Relaxed structures: HfZrNbS6

In HfZrNbS6, every Zr atom was replaced by V, Mo or Sn. Each began in the structure of HfZrNbS6, and the atoms and the lattice relaxed within its symmetry.

HfVNbS6 (P3m1), held on the lattice of HfZrNbS6, spin-polarized, relaxed in PBE+D3(BJ) (VASP):
{"group": "P3m1", "cell": {"a": 3.521, "c": 17.173}, "sites": [["Hf", "1a", 0, 0, 0.6635], ["Nb", "1a", 0, 0, 0.0061], ["S", "1b", "1/3", "2/3", 0.0917], ["S", "1b", "1/3", "2/3", 0.4069], ["S", "1b", "1/3", "2/3", 0.7508], ["S", "1c", "2/3", "1/3", 0.2534], ["S", "1c", "2/3", "1/3", 0.5767], ["S", "1c", "2/3", "1/3", 0.9205], ["V", "1a", 0, 0, 0.3304]]}
